Crystal record: Ta3VO10 (P4mm)

Ta3VO10 was built from Ta3NbO10 (P4mm; itself made from Ta2O5 by substitution) by replacing Nb by V.

Structure relaxed by PBEsol in the program VASP. Also run on that structure: local-orbital PBE+U (SIESTA; U = 2.5 eV on V 3d) and TPSS (VASP). Relaxed separately: the machine-learned potential PET-OMat-S.

Computing times, on virtual CPUs of a shared server
Method | k-points | One run
PBEsol (VASP) | 5×5×3 | not given
PBE+U (SIESTA) | 5×5×3 | 62 s on 4 CPUs
TPSS (VASP) | 5×5×3 | not given
PET-OMat-S | n/a | under 1 s on 1 CPU
One run is the wall time to compute the 14-atom cell from scratch, at fixed geometry with those k-points, plus any analysis of its bands, orbitals and charges, which differs between methods.

A machine-learned potential finds that this structure, once disturbed, distorts and gains at least 79 meV per atom.

The crystal is tetragonal, P4mm (No. 99), with a = 5.169 Å, c = 9.394 Å. Its sites are O 1a (0, 0, 0.007), 4d (0.258, 0.258, 0.256), 4d (0.250, 0.250, 0.746), 1b (1/2, 1/2, 0.486); V 1b (1/2, 1/2, 0.300); Ta 1a (0, 0, 0.207), 1a (0, 0, 0.806), 1b (1/2, 1/2, 0.687). Ta has 5 O at 1.88 to 1.94 Å; V has 5 O at 1.75 to 1.82 Å.

Property | Method and value
Band gap (eV) | PBEsol gives 0.19, PBE+U gives 0.30, TPSS gives 0.29
Formation energy (eV/atom) | PBEsol gives −2.594
Volume per atom (Å³) | PBEsol gives 17.93, PET-OMat-S gives 18.42
Harmonic-mean electron mass (m_e) | PBE+U gives 0.387
Harmonic-mean hole mass (m_e) | PBE+U gives 1.48

The PBEsol gap is so narrow that the bands may be crossed or inverted.

At 0 K, PET-OMat-S finds it unstable, with imaginary vibration at the zone centre (down to 190i cm⁻¹).